Relaxed structures: Sr3ZrTiRuO9

A uniaxial stress strained Sr3ZrTiRuO9 along [0001]. Positive strain is tensile. The atoms and the rest of the lattice relaxed, so that the only stress is the imposed one.

Sr3ZrTiRuO9 (P3m1), -0.8% uniaxial strain along [0001], spin-polarized, relaxed in PBEsol:
{"group": "P3m1", "cell": {"a": 5.624, "c": 6.835}, "sites": [["O", "3d", 0.1625, 0.325, 0.8416], ["O", "3d", 0.3352, 0.1676, 0.1678], ["O", "3d", 0.505, 0.01, 0.4929], ["Ru", "1a", 0, 0, 0.007], ["Sr", "1a", 0, 0, 0.4899], ["Sr", "1b", "1/3", "2/3", 0.1669], ["Sr", "1c", "2/3", "1/3", 0.8366], ["Ti", "1c", "2/3", "1/3", 0.3263], ["Zr", "1b", "1/3", "2/3", 0.6662]]}

Sr3ZrTiRuO9 (P3m1), -1.6% uniaxial strain along [0001], spin-polarized, relaxed in PBEsol:
{"group": "P3m1", "cell": {"a": 5.638, "c": 6.78}, "sites": [["O", "3d", 0.1624, 0.3249, 0.8416], ["O", "3d", 0.3354, 0.1677, 0.1676], ["O", "3d", 0.5052, 0.0103, 0.4933], ["Ru", "1a", 0, 0, 0.0073], ["Sr", "1a", 0, 0, 0.4915], ["Sr", "1b", "1/3", "2/3", 0.167], ["Sr", "1c", "2/3", "1/3", 0.8348], ["Ti", "1c", "2/3", "1/3", 0.3257], ["Zr", "1b", "1/3", "2/3", 0.6663]]}

Sr3ZrTiRuO9 (P3m1), -2.4% uniaxial strain along [0001], spin-polarized, relaxed in PBEsol:
{"group": "P3m1", "cell": {"a": 5.652, "c": 6.725}, "sites": [["O", "3d", 0.1624, 0.3248, 0.8416], ["O", "3d", 0.3357, 0.1678, 0.1674], ["O", "3d", 0.5053, 0.0106, 0.4936], ["Ru", "1a", 0, 0, 0.0075], ["Sr", "1a", 0, 0, 0.493], ["Sr", "1b", "1/3", "2/3", 0.1671], ["Sr", "1c", "2/3", "1/3", 0.8333], ["Ti", "1c", "2/3", "1/3", 0.3251], ["Zr", "1b", "1/3", "2/3", 0.6663]]}

Sr3ZrTiRuO9 (P3m1), -2.4% uniaxial strain along [0001], other dimensions held, spin-polarized, relaxed in PBEsol:
{"group": "P3m1", "cell": {"a": 5.61, "c": 6.725}, "sites": [["O", "3d", 0.1624, 0.3248, 0.8415], ["O", "3d", 0.3356, 0.1678, 0.1676], ["O", "3d", 0.5053, 0.0107, 0.4934], ["Ru", "1a", 0, 0, 0.0076], ["Sr", "1a", 0, 0, 0.4928], ["Sr", "1b", "1/3", "2/3", 0.1671], ["Sr", "1c", "2/3", "1/3", 0.8336], ["Ti", "1c", "2/3", "1/3", 0.3251], ["Zr", "1b", "1/3", "2/3", 0.6662]]}
